Relaxed structures: KI3

In KI3, every K atom was replaced by Na, Cs or Tl. Each began in the structure of KI3, and the atoms and the lattice relaxed within its symmetry.

KI3 (I4/mmm), unstable to distortion according to a learned potential, relaxed in PBE+D3(BJ) (VASP):
{"group": "I4/mmm", "cell": {"a": 4.663, "c": 14.557}, "sites": [["I", "2b", 0, 0, 0.5], ["I", "4d", 0, 0.5, 0.25], ["K", "2a", 0, 0, 0]]}

NaI3 (I4/mmm), unstable to distortion according to a learned potential, relaxed in PBE+D3(BJ) (VASP):
{"group": "I4/mmm", "cell": {"a": 4.478, "c": 14.937}, "sites": [["I", "2b", 0, 0, 0.5], ["I", "4d", 0, 0.5, 0.25], ["Na", "2a", 0, 0, 0]]}

CsI3 (I4/mmm), unstable to distortion according to a learned potential, relaxed in PBE+D3(BJ) (VASP):
{"group": "I4/mmm", "cell": {"a": 4.997, "c": 13.552}, "sites": [["Cs", "2a", 0, 0, 0], ["I", "2b", 0, 0, 0.5], ["I", "4d", 0, 0.5, 0.25]]}

TlI3 (I4/mmm), unstable to distortion according to a learned potential, relaxed in PBE+D3(BJ) (VASP):
{"group": "I4/mmm", "cell": {"a": 4.642, "c": 14.395}, "sites": [["I", "2b", 0, 0, 0.5], ["I", "4d", 0, 0.5, 0.25], ["Tl", "2a", 0, 0, 0]]}
